Relaxed structures: Ga2AsSb

Biaxial strain was applied to Ga2AsSb in the (001) plane. Positive strain is tensile. The atoms and the rest of the lattice relaxed, so that the only stress is the imposed one.

Ga2AsSb (Pmm2), -2% biaxial strain in the (001) plane, relaxed in PBE (GPAW):
{"group": "Pmm2", "cell": {"a": 4.156, "b": 12.513, "c": 6.065}, "sites": [["As", "1b", 0, 0.5, 0.2457], ["As", "2h", 0.5, 0.3444, 0.7479], ["Ga", "1a", 0, 0, 0.0162], ["Ga", "1d", 0.5, 0.5, 0.4853], ["Ga", "2g", 0, 0.3456, 0.985], ["Ga", "2h", 0.5, 0.1799, 0.5167], ["Sb", "1c", 0.5, 0, 0.7516], ["Sb", "2g", 0, 0.177, 0.251]]}

Ga2AsSb (Pmm2), -1% biaxial strain in the (001) plane, relaxed in PBE (GPAW):
{"group": "Pmm2", "cell": {"a": 4.198, "b": 12.641, "c": 6.013}, "sites": [["As", "1b", 0, 0.5, 0.246], ["As", "2h", 0.5, 0.3442, 0.7481], ["Ga", "1a", 0, 0, 0.0158], ["Ga", "1d", 0.5, 0.5, 0.4858], ["Ga", "2g", 0, 0.3457, 0.9852], ["Ga", "2h", 0.5, 0.18, 0.5165], ["Sb", "1c", 0.5, 0, 0.7511], ["Sb", "2g", 0, 0.1769, 0.2508]]}

Ga2AsSb (Pmm2), +1% biaxial strain in the (001) plane, relaxed in PBE (GPAW):
{"group": "Pmm2", "cell": {"a": 4.283, "b": 12.897, "c": 5.908}, "sites": [["As", "1b", 0, 0.5, 0.2468], ["As", "2h", 0.5, 0.344, 0.7486], ["Ga", "1a", 0, 0, 0.0149], ["Ga", "1d", 0.5, 0.5, 0.4867], ["Ga", "2g", 0, 0.346, 0.9858], ["Ga", "2h", 0.5, 0.1803, 0.5161], ["Sb", "1c", 0.5, 0, 0.7501], ["Sb", "2g", 0, 0.1766, 0.2503]]}

Ga2AsSb (Pmm2), +2% biaxial strain in the (001) plane, relaxed in PBE (GPAW):
{"group": "Pmm2", "cell": {"a": 4.325, "b": 13.024, "c": 5.854}, "sites": [["As", "1b", 0, 0.5, 0.2473], ["As", "2h", 0.5, 0.3439, 0.7488], ["Ga", "1a", 0, 0, 0.0143], ["Ga", "1d", 0.5, 0.5, 0.4872], ["Ga", "2g", 0, 0.3461, 0.986], ["Ga", "2h", 0.5, 0.1805, 0.5158], ["Sb", "1c", 0.5, 0, 0.7496], ["Sb", "2g", 0, 0.1765, 0.2501]]}

Ga2AsSb (Pmm2), +2% biaxial strain in the (001) plane, other dimensions held, relaxed in PBE (GPAW):
{"group": "Pmm2", "cell": {"a": 4.325, "b": 13.024, "c": 5.961}, "sites": [["As", "1b", 0, 0.5, 0.2465], ["As", "2h", 0.5, 0.3438, 0.7484], ["Ga", "1a", 0, 0, 0.0142], ["Ga", "1d", 0.5, 0.5, 0.4874], ["Ga", "2g", 0, 0.3459, 0.9862], ["Ga", "2h", 0.5, 0.1803, 0.5156], ["Sb", "1c", 0.5, 0, 0.7505], ["Sb", "2g", 0, 0.1764, 0.2505]]}
